Ta5NbRh2 (P-4m2)

The starting structure is a calculated one from the Open Quantum Materials Database.

Method
Structure relaxed by r2SCAN in our DFT code. Also run on that structure: the hybrid HSE06 (our DFT code). Relaxed separately: PBEsol (our DFT code).

Computing times, on virtual CPUs of a shared AMD EPYC server
Method | k-points | One run
r2SCAN (our DFT code) | 7×7×8 | 63 s on 1 CPU
r2SCAN (VASP) | 7×7×8 | not given
PBEsol (our DFT code) | 7×7×8 | 41 s on 1 CPU
r2SCAN+SOC (our DFT code) | 7×7×8 | 56 s on 2 CPUs
r2SCAN-L (VASP) | 7×7×8 | not given
HSE06 (our DFT code) | 6×6×7 | 78 s on 6 CPUs
HSE12+SOC (our DFT code) | 6×6×7 | 4.5 min on 16 CPUs
PBEsol+DMFT (w2dynamics) | 8×8×8 | not given
One run is the wall time to compute the 8-atom cell from scratch, at fixed geometry with those k-points, plus any analysis of its bands, orbitals and charges, which differs between methods. DMFT's k-points and times are for primitive cells, which can have fewer atoms, and one run covers its bands and all the iterations of its loop.

The resistivity is only the part that phonons cause in a perfect, ordered crystal, by the Boltzmann equation with harmonic phonons and no thermal expansion. In tests, half of 74 compounds measured 1.1 to 2 times r2SCAN's value, or 1.2 to 2.1 times PBEsol's, in part from their defects. A quarter measured more, carbides often several times as much, and a few about a third less than was computed. Spin-orbit coupling is left out, and can matter with Ta: in tests with Ta, W, Re, Ir and Pt, leaving it out put the resistivity 4 to 36% low. The mean over directions is the inverse of the mean conductivity, and is near a polycrystal's value. HSE06 tends to make a metal's bands too wide and its moments too large, so a GGA is often nearer to measurement. The density of states is a broadened average over interpolated bands, and can be 20% or more from the value at the Fermi level itself.

Properties
Property | Method and value
Formation energy (eV/atom) | r2SCAN gives −0.353, PBEsol gives −0.322
Volume per atom (Å³) | r2SCAN gives 16.97, PBEsol gives 16.68
Resistivity from phonons at 300 K (mean over directions), in μΩ cm | PBEsol gives 29.2
Bulk modulus (GPa) | PBEsol gives 238
Density of states at E_F (states/eV per atom) | r2SCAN gives 0.46, HSE06 gives 0.33, PBEsol gives 0.55
Shear modulus (GPa) | PBEsol gives 111

It has no band gap in r2SCAN. It has none in HSE06 or HSE12+SOC either. Dynamical mean-field theory (PBEsol+DMFT in w2dynamics; U = 3 eV and J = 0.48 eV on Nb d; U = 4.5 eV and J = 0.67 eV on Rh d) describes the paramagnet at 600 K. Such results depend on U and J. The paramagnet is a Fermi liquid. It has a mass enhancement of 1.0 and no large unscreened d moment.

Stability
At 0 K, PBEsol finds no imaginary vibration in a supercell of 64 atoms.

Structure
The crystal is tetragonal, P-4m2 (No. 115), with a = 5.149 Å, c = 5.121 Å. Its sites are Nb 1d (0, 0, 1/2); Rh 2g (0, 1/2, 0.248); Ta 1a (0, 0, 0), 4k (1/2, 0.250, 0.250).